ZnPbAsSb (I212121)

ZnPbAsSb was derived from ZnSnAsSb (I212121) by replacing Sn by Pb.

VASP relaxed the cell in r2SCAN, with PBE PAW potentials (Zn, As, Sb, Pb_d), a 450 eV cutoff, Gaussian smearing of 0.1 eV. That geometry also served for the hybrid HSE06 (VASP). A copy was also relaxed with PBEsol (VASP) and vdW-DF2 (VASP).

Computing times, on virtual CPUs of a shared Intel Xeon server
Method | k-points | One run
r2SCAN (VASP) | 9×9×9 | 6.6 min on 16 CPUs
PBEsol (VASP) | 9×9×9 | 2.1 min on 6 CPUs
vdW-DF2 (VASP) | 9×9×9 | 3.2 min on 12 CPUs
HSE06 (VASP) | 8×8×8 | 3.3 h on 16 CPUs
One run is the wall time to compute the 8-atom cell from scratch, at fixed geometry with those k-points, plus any analysis of its bands, orbitals and charges, which differs between methods. HSE06 (VASP) takes its exact exchange from every second k-point along each axis.

HSE06 tends to make a metal's bands too wide and its moments too large, so a GGA is often nearer to measurement. vdW-DF2 is the second nonlocal van der Waals functional, made for molecules. The density of states is a broadened average over interpolated bands, and can be 20% or more from the value at the Fermi level itself.

Method | Formation energy (eV/atom) | Volume per atom (Å³) | Density of states within 0.4 eV of E_F (states/eV per atom)
r2SCAN | −0.059 | 29.75 | 0.14
HSE06 | n/a | n/a | 0.08
PBEsol | 0.070 | 29.29 | 0.19
vdW-DF2 | −0.045 | 34.18 | 0.32

It has no band gap in r2SCAN. It has none in HSE06 either. The machine-learned potential SevenNet-0 has no result, as it relaxes the crystal to another structure.

data_ZnPbAsSb
_symmetry_space_group_name_H-M 'I212121'
_symmetry_Int_Tables_number 24
_cell_length_a 6.164
_cell_length_b 6.165
_cell_length_c 12.525
_cell_angle_alpha 90
_cell_angle_beta 90
_cell_angle_gamma 90
loop_
_atom_site_label
_atom_site_fract_x
_atom_site_fract_y
_atom_site_fract_z
Zn1 0 0.25 0.1106
As1 0.25 0.0297 0
Pb1 0 0.25 0.6212
Sb1 0.7981 0 0.25